Computed properties of K2ScInO4 (P-3m1)

This crystal was built from KInO2 (P63/mmc) by making a 1 + 1 superlattice of In and Sc (0001) planes (on the ordered crystal's own axes).

How was it computed?
We optimised the atoms and lattice with plane-wave HSE06 in VASP, keeping the symmetry. We then ran RPA@r2SCAN (VASP) on the result. For comparison we relaxed it with r2SCAN (VASP).

Computing times, on virtual CPUs of a shared AMD EPYC server
Method | k-points | One run
HSE06 (VASP) | 4×4×1 | 4.4 min on 4 CPUs
r2SCAN (VASP) | 10×10×2 | 5 min on 1 CPU
mBJ (VASP) | 10×10×2 | 4.8 min on 1 CPU
MGGAC (VASP) | 10×10×2 | 3.7 min on 1 CPU
DD-RSH-CAM (VASP) | 5×5×1 | 6.3 min on 4 CPUs
RPA@r2SCAN (VASP) | n/a | 58 min on 16 CPUs
HSE06+BSE (VASP) | 9×9×2 | 10 min on 16 CPUs
One run is the wall time to compute the 8-atom cell from scratch, at fixed geometry with those k-points, plus any analysis of its bands, orbitals and charges, which differs between methods. One run of DD-RSH-CAM (VASP) leaves out the run for its permittivity. Semilocal runs correct the energies, forces and stresses of HSE06 (VASP) for a coarse k-mesh, and a single run's time leaves them out. The time of a method with +BSE in its name includes its semilocal bands and screening, but not the run whose gap it borrows. The RPA's time for a cell covers about twenty starts of its program, on the primitive cell and several k-meshes, which count as one run.

The RPA's numerical error is about 5 meV per atom in a crystal with a clear gap and 15 in one without, or at times three times that, so it doesn't resolve smaller differences. Optical values are for the mean permittivity over polarisations, from direct transitions, broadened by 0.1 eV or more, and lack excitons, local fields and phonons. They have a k-mesh of their own (16×16×4), which can leave them a few per cent off. The onset of absorption is not the band gap. In tests on known crystals, it was typically 23% too low in PBEsol and 8% too low in r2SCAN. For HSE06 they come from its own bands, often on a coarser mesh. In tests on transparent crystals, the index at 589 nm was typically 11% too high in PBEsol and 6% too high in r2SCAN, and 3 or 4% off with the hybrid HSE06. The HSE06 k-mesh is coarse, which can put its gap about 0.1 eV off.

Where are the atoms?
The crystal is trigonal (P-3m1). Its primitive cell in extended XYZ format, in Å:
8
Lattice="3.2633 0 0 -1.6317 2.8261 0 0 0 12.268" pbc="T T T"
O 0 1.884 7.281
O 1.632 0.942 4.987
O 1.632 0.942 1.072
O 0 1.884 11.196
K 0 1.884 3.047
K 1.632 0.942 9.221
Sc 0 0 0
In 0 0 6.134

What is known of its stability?
At 0 K, the machine-learned potential SevenNet-0 finds no imaginary vibration in a supercell of 32 atoms.

What does the calculation predict?
Band gap (eV): HSE06 gives 4.24, r2SCAN gives 3.29
Formation energy (eV/atom): HSE06 gives −2.265, r2SCAN gives −2.445, RPA@r2SCAN gives −2.448
Volume per atom (Å³): HSE06 gives 14.14, r2SCAN gives 14.14
Onset of strong absorption (10 per μm), in eV: r2SCAN gives 4.89
Reflectance at 589 nm (%): HSE06 gives 8.6, r2SCAN gives 10.5
Refractive index at 589 nm: HSE06 gives 1.83, r2SCAN gives 1.96

In HSE06 the gap is direct; the valence edge is mainly O p; the conduction edge is mainly In s and O s. The hybrid DD-RSH-CAM in the program VASP disagrees on the band gap, giving 5.56 eV. Excitons were added by the Bethe-Salpeter equation (HSE06+BSE, in VASP), on r2SCAN bands moved rigidly to the gap of HSE06. The equation's k-mesh and limited bands can put its refractive index 5% off, or 10% near the absorption edge. HSE06's gap is often 1 to 3 eV too narrow in a wide-gap crystal, and about 1 eV in a thin film, which puts the excitons too low by as much, and an index up to 15% too high. In HSE06+BSE, the mean refractive index at 589 nm is 2.01.